Relaxed structures: MoTe2

In MoTe2, one Mo atom in 8 was replaced by Ti or V. All runs used one cell of 24 atoms, in which the atoms and the lattice relaxed.

Ti substituting for Mo in MoTe2 (P63/mmc), 1 in 8, relaxed in r2SCAN+rVV10:
{"group": "P-6m2", "cell": {"a": 7.136, "c": 14.059}, "sites": [["Mo", "1f", "2/3", "1/3", 0.5], ["Mo", "3j", 0.5069, 0.0139, 0], ["Mo", "3k", 0.1665, 0.333, 0.5], ["Te", "2g", 0, 0, 0.3728], ["Te", "2i", "2/3", "1/3", 0.1324], ["Te", "6n", 0.0004, 0.5002, 0.3731], ["Te", "6n", 0.1672, 0.3343, 0.1256], ["Ti", "1a", 0, 0, 0]]}

V substituting for Mo in MoTe2 (P63/mmc), 1 in 8, spin-polarized, relaxed in r2SCAN+rVV10:
{"group": "P-6m2", "cell": {"a": 7.105, "c": 14.078}, "sites": [["Mo", "1f", "2/3", "1/3", 0.5], ["Mo", "3j", 0.503, 0.006, 0], ["Mo", "3k", 0.1666, 0.3332, 0.5], ["Te", "2g", 0, 0, 0.3728], ["Te", "2i", "2/3", "1/3", 0.1295], ["Te", "6n", 0.0003, 0.5001, 0.3728], ["Te", "6n", 0.1646, 0.3292, 0.1249], ["V", "1a", 0, 0, 0]]}

V substituting for Mo in MoTe2 (P63/mmc), 1 in 8, spin-polarized, relaxed in rVV10:
{"group": "P-6m2", "cell": {"a": 7.221, "c": 14.057}, "sites": [["Mo", "1f", "2/3", "1/3", 0.5], ["Mo", "3j", 0.5015, 0.003, 0], ["Mo", "3k", 0.1667, 0.3334, 0.5], ["Te", "2g", 0, 0, 0.3707], ["Te", "2i", "2/3", "1/3", 0.1303], ["Te", "6n", 0.0002, 0.5001, 0.3706], ["Te", "6n", 0.1644, 0.3288, 0.1271], ["V", "1a", 0, 0, 0]]}
